Relaxed structures: Co2NiCu5

In Co2NiCu5, every Co atom was replaced by Ru, Rh, Ir or Pt. Each began in the structure of Co2NiCu5, and the atoms and the lattice relaxed within its symmetry.

Ir2NiCu5 (C2/m), held on the lattice of Co2NiCu5, spin-polarized, relaxed in PBEsol (VASP):
{"group": "C2/m", "cell": {"a": 5.297, "b": 8.229, "c": 4.807, "beta": 122.65}, "sites": [["Cu", "2c", 0, 0, 0.5], ["Cu", "4e", 0.25, 0.25, 0], ["Cu", "4f", 0.25, 0.25, 0.5], ["Ir", "2b", 0, 0.5, 0], ["Ir", "2d", 0, 0.5, 0.5], ["Ni", "2a", 0, 0, 0]]}
